Relaxed structures: HfSSe

Hydrostatic pressure was applied to HfSSe. The atoms and the lattice relaxed at each pressure.

HfSSe (P3m1), relaxed in r2SCAN+D3(BJ) (our DFT code):
{"group": "P3m1", "cell": {"a": 3.69, "c": 18.134}, "sites": [["Hf", "1b", "1/3", "2/3", 0.3363], ["Hf", "1b", "1/3", "2/3", 0.6697], ["Hf", "1b", "1/3", "2/3", 0.9899], ["S", "1a", 0, 0, 0.5921], ["S", "1a", 0, 0, 0.9136], ["S", "1c", "2/3", "1/3", 0.7474], ["Se", "1a", 0, 0, 0.2491], ["Se", "1c", "2/3", "1/3", 0.0784], ["Se", "1c", "2/3", "1/3", 0.4236]]}

HfSSe (P3m1), relaxed in rVV10 (our DFT code):
{"group": "P3m1", "cell": {"a": 3.731, "c": 18.08}, "sites": [["Hf", "1b", "1/3", "2/3", 0.3366], ["Hf", "1b", "1/3", "2/3", 0.67], ["Hf", "1b", "1/3", "2/3", 0.989], ["S", "1a", 0, 0, 0.5911], ["S", "1a", 0, 0, 0.9117], ["S", "1c", "2/3", "1/3", 0.7488], ["Se", "1a", 0, 0, 0.2473], ["Se", "1c", "2/3", "1/3", 0.0797], ["Se", "1c", "2/3", "1/3", 0.4258]]}

HfSSe (P3m1), relaxed in LDA (GPAW):
{"group": "P3m1", "cell": {"a": 3.609, "c": 17.489}, "sites": [["Hf", "1b", "1/3", "2/3", 0.336], ["Hf", "1b", "1/3", "2/3", 0.6695], ["Hf", "1b", "1/3", "2/3", 0.9903], ["S", "1a", 0, 0, 0.5881], ["S", "1a", 0, 0, 0.9105], ["S", "1c", "2/3", "1/3", 0.7508], ["Se", "1a", 0, 0, 0.2447], ["Se", "1c", "2/3", "1/3", 0.0829], ["Se", "1c", "2/3", "1/3", 0.4272]]}

HfSSe (P3m1), relaxed in HSE06+D3(BJ) (our DFT code):
{"group": "P3m1", "cell": {"a": 3.652, "c": 17.503}, "sites": [["Hf", "1b", "1/3", "2/3", 0.336], ["Hf", "1b", "1/3", "2/3", 0.6695], ["Hf", "1b", "1/3", "2/3", 0.9904], ["S", "1a", 0, 0, 0.5884], ["S", "1a", 0, 0, 0.9107], ["S", "1c", "2/3", "1/3", 0.7505], ["Se", "1a", 0, 0, 0.245], ["Se", "1c", "2/3", "1/3", 0.0826], ["Se", "1c", "2/3", "1/3", 0.4269]]}

HfSSe (P3m1), at 0.5 GPa, relaxed in r2SCAN+D3(BJ) (our DFT code):
{"group": "P3m1", "cell": {"a": 3.682, "c": 17.923}, "sites": [["Hf", "1b", "1/3", "2/3", 0.3364], ["Hf", "1b", "1/3", "2/3", 0.6698], ["Hf", "1b", "1/3", "2/3", 0.9898], ["S", "1a", 0, 0, 0.5911], ["S", "1a", 0, 0, 0.9125], ["S", "1c", "2/3", "1/3", 0.7484], ["Se", "1a", 0, 0, 0.248], ["Se", "1c", "2/3", "1/3", 0.0793], ["Se", "1c", "2/3", "1/3", 0.4247]]}

HfSSe (P3m1), at 0.5 GPa, relaxed in rVV10 (our DFT code):
{"group": "P3m1", "cell": {"a": 3.722, "c": 17.911}, "sites": [["Hf", "1b", "1/3", "2/3", 0.3366], ["Hf", "1b", "1/3", "2/3", 0.67], ["Hf", "1b", "1/3", "2/3", 0.9889], ["S", "1a", 0, 0, 0.5903], ["S", "1a", 0, 0, 0.9108], ["S", "1c", "2/3", "1/3", 0.7497], ["Se", "1a", 0, 0, 0.2464], ["Se", "1c", "2/3", "1/3", 0.0805], ["Se", "1c", "2/3", "1/3", 0.4267]]}

HfSSe (P3m1), at 0.5 GPa, relaxed in LDA (GPAW):
{"group": "P3m1", "cell": {"a": 3.598, "c": 17.35}, "sites": [["Hf", "1b", "1/3", "2/3", 0.3361], ["Hf", "1b", "1/3", "2/3", 0.6697], ["Hf", "1b", "1/3", "2/3", 0.9901], ["S", "1a", 0, 0, 0.5873], ["S", "1a", 0, 0, 0.9095], ["S", "1c", "2/3", "1/3", 0.7518], ["Se", "1a", 0, 0, 0.2438], ["Se", "1c", "2/3", "1/3", 0.0836], ["Se", "1c", "2/3", "1/3", 0.4283]]}

HfSSe (P3m1), at 0.5 GPa, relaxed in HSE06+D3(BJ) (our DFT code):
{"group": "P3m1", "cell": {"a": 3.643, "c": 17.372}, "sites": [["Hf", "1b", "1/3", "2/3", 0.3361], ["Hf", "1b", "1/3", "2/3", 0.6696], ["Hf", "1b", "1/3", "2/3", 0.9903], ["S", "1a", 0, 0, 0.5878], ["S", "1a", 0, 0, 0.9098], ["S", "1c", "2/3", "1/3", 0.7512], ["Se", "1a", 0, 0, 0.2443], ["Se", "1c", "2/3", "1/3", 0.0832], ["Se", "1c", "2/3", "1/3", 0.4277]]}

HfSSe (P3m1), at 1 GPa, relaxed in r2SCAN+D3(BJ) (our DFT code):
{"group": "P3m1", "cell": {"a": 3.674, "c": 17.759}, "sites": [["Hf", "1b", "1/3", "2/3", 0.3364], ["Hf", "1b", "1/3", "2/3", 0.6698], ["Hf", "1b", "1/3", "2/3", 0.9897], ["S", "1a", 0, 0, 0.5903], ["S", "1a", 0, 0, 0.9116], ["S", "1c", "2/3", "1/3", 0.7493], ["Se", "1a", 0, 0, 0.2472], ["Se", "1c", "2/3", "1/3", 0.0801], ["Se", "1c", "2/3", "1/3", 0.4256]]}

HfSSe (P3m1), at 1 GPa, relaxed in rVV10 (our DFT code):
{"group": "P3m1", "cell": {"a": 3.713, "c": 17.77}, "sites": [["Hf", "1b", "1/3", "2/3", 0.3366], ["Hf", "1b", "1/3", "2/3", 0.6701], ["Hf", "1b", "1/3", "2/3", 0.9889], ["S", "1a", 0, 0, 0.5896], ["S", "1a", 0, 0, 0.91], ["S", "1c", "2/3", "1/3", 0.7504], ["Se", "1a", 0, 0, 0.2457], ["Se", "1c", "2/3", "1/3", 0.0812], ["Se", "1c", "2/3", "1/3", 0.4276]]}

HfSSe (P3m1), at 1 GPa, relaxed in LDA (GPAW):
{"group": "P3m1", "cell": {"a": 3.589, "c": 17.234}, "sites": [["Hf", "1b", "1/3", "2/3", 0.3361], ["Hf", "1b", "1/3", "2/3", 0.6697], ["Hf", "1b", "1/3", "2/3", 0.9899], ["S", "1a", 0, 0, 0.5867], ["S", "1a", 0, 0, 0.9086], ["S", "1c", "2/3", "1/3", 0.7525], ["Se", "1a", 0, 0, 0.2431], ["Se", "1c", "2/3", "1/3", 0.0842], ["Se", "1c", "2/3", "1/3", 0.4291]]}

HfSSe (P3m1), at 1 GPa, relaxed in HSE06+D3(BJ) (our DFT code):
{"group": "P3m1", "cell": {"a": 3.635, "c": 17.26}, "sites": [["Hf", "1b", "1/3", "2/3", 0.3361], ["Hf", "1b", "1/3", "2/3", 0.6696], ["Hf", "1b", "1/3", "2/3", 0.9902], ["S", "1a", 0, 0, 0.5872], ["S", "1a", 0, 0, 0.9091], ["S", "1c", "2/3", "1/3", 0.7519], ["Se", "1a", 0, 0, 0.2437], ["Se", "1c", "2/3", "1/3", 0.0837], ["Se", "1c", "2/3", "1/3", 0.4284]]}

HfSSe (P3m1), at 1.5 GPa, relaxed in r2SCAN+D3(BJ) (our DFT code):
{"group": "P3m1", "cell": {"a": 3.666, "c": 17.62}, "sites": [["Hf", "1b", "1/3", "2/3", 0.3364], ["Hf", "1b", "1/3", "2/3", 0.6698], ["Hf", "1b", "1/3", "2/3", 0.9896], ["S", "1a", 0, 0, 0.5896], ["S", "1a", 0, 0, 0.9108], ["S", "1c", "2/3", "1/3", 0.75], ["Se", "1a", 0, 0, 0.2465], ["Se", "1c", "2/3", "1/3", 0.0808], ["Se", "1c", "2/3", "1/3", 0.4264]]}

HfSSe (P3m1), at 1.5 GPa, relaxed in rVV10 (our DFT code):
{"group": "P3m1", "cell": {"a": 3.704, "c": 17.649}, "sites": [["Hf", "1b", "1/3", "2/3", 0.3367], ["Hf", "1b", "1/3", "2/3", 0.6701], ["Hf", "1b", "1/3", "2/3", 0.9888], ["S", "1a", 0, 0, 0.5889], ["S", "1a", 0, 0, 0.9093], ["S", "1c", "2/3", "1/3", 0.7511], ["Se", "1a", 0, 0, 0.245], ["Se", "1c", "2/3", "1/3", 0.0819], ["Se", "1c", "2/3", "1/3", 0.4283]]}

HfSSe (P3m1), at 1.5 GPa, relaxed in LDA (GPAW):
{"group": "P3m1", "cell": {"a": 3.58, "c": 17.13}, "sites": [["Hf", "1b", "1/3", "2/3", 0.3362], ["Hf", "1b", "1/3", "2/3", 0.6698], ["Hf", "1b", "1/3", "2/3", 0.9898], ["S", "1a", 0, 0, 0.5861], ["S", "1a", 0, 0, 0.9079], ["S", "1c", "2/3", "1/3", 0.7532], ["Se", "1a", 0, 0, 0.2425], ["Se", "1c", "2/3", "1/3", 0.0847], ["Se", "1c", "2/3", "1/3", 0.4298]]}

HfSSe (P3m1), at 1.5 GPa, relaxed in HSE06+D3(BJ) (our DFT code):
{"group": "P3m1", "cell": {"a": 3.627, "c": 17.162}, "sites": [["Hf", "1b", "1/3", "2/3", 0.3361], ["Hf", "1b", "1/3", "2/3", 0.6696], ["Hf", "1b", "1/3", "2/3", 0.9901], ["S", "1a", 0, 0, 0.5867], ["S", "1a", 0, 0, 0.9085], ["S", "1c", "2/3", "1/3", 0.7525], ["Se", "1a", 0, 0, 0.2432], ["Se", "1c", "2/3", "1/3", 0.0842], ["Se", "1c", "2/3", "1/3", 0.429]]}
